Crystal record: Hf3NbCN2 (I4mm)

The starting structure is that of Hf4N3 (I4/mmm), with 1/4 of the Hf replaced by Nb and 1/3 of the N replaced by C in one ordered arrangement.

The DFT code relaxed the cell in r2SCAN, with the DFT code's soft PAW datasets, plane waves to 500 eV, Gaussian smearing of 0.1 eV. A copy was also relaxed with the hybrid HSE06.

Computing times, on virtual CPUs of a shared AMD EPYC server
Method | k-points | One run
r2SCAN | 12×12×12 | 2.4 min on 1 CPU
r2SCAN+rVV10 | 12×12×12 | 1.9 min on 1 CPU
HSEsol | 10×10×10 | 80 s on 12 CPUs
HSE06 | 10×10×10 | 62 s on 12 CPUs
PBEsol+DMFT (w2dynamics) | 12×12×12 | not given
One run is the wall time to compute the 7-atom cell from scratch, at fixed geometry with those k-points, plus any analysis of its bands, orbitals and charges, which differs between methods. DMFT's k-points and times are for primitive cells, which can have fewer atoms, and one run covers its bands and all the iterations of its loop.

The formation energy's elemental references include diamond-cubic C. The resistivity is only the part that phonons cause in a perfect, ordered crystal, by the Boltzmann equation with harmonic phonons and no thermal expansion. In tests, half of 74 compounds measured 1.1 to 2 times r2SCAN's value, or 1.2 to 2.1 times PBEsol's, in part from their defects. A quarter measured more, carbides often several times as much, and a few about a third less than was computed. Spin-orbit coupling is left out, and can matter with Hf: in tests with Ta, W, Re, Ir and Pt, leaving it out put the resistivity 4 to 36% low. The mean over directions is the inverse of the mean conductivity, and is near a polycrystal's value. HSE06 tends to make a metal's bands too wide and its moments too large, so a GGA is often nearer to measurement.

data_Hf3NbCN2
_symmetry_space_group_name_H-M 'I4mm'
_symmetry_Int_Tables_number 107
_cell_length_a 4.511
_cell_length_b 4.511
_cell_length_c 9.097
_cell_angle_alpha 90
_cell_angle_beta 90
_cell_angle_gamma 90
loop_
_atom_site_label
_atom_site_fract_x
_atom_site_fract_y
_atom_site_fract_z
C1 0 0 0.5022
N1 0 0.5 0.2479
Nb1 0 0 0.2667
Hf1 0 0.5 0.4985
Hf2 0 0 0.7383

Method | Formation energy (eV/atom) | Volume per atom (Å³) | Resistivity from phonons at 300 K (mean over directions), in μΩ cm
r2SCAN | −1.275 | 13.22 | 42.8
HSE06 | −1.201 | 13.16 | n/a

It has no band gap in r2SCAN, and the states at the Fermi level are mainly Hf d and Nb d. It has none in HSEsol or HSE06 either. Dynamical mean-field theory (PBEsol+DMFT in w2dynamics; U = 3.1 eV and J = 0.48 eV on Nb d; a static U of 6 eV on N p) describes the paramagnet at 600 K. Such results depend on U and J, and some true Mott insulators stay metals. The paramagnet is a Fermi liquid. It has a mass enhancement of 1.0 and no large unscreened d moment.

At 0 K, r2SCAN finds no imaginary vibration in a supercell of 448 atoms.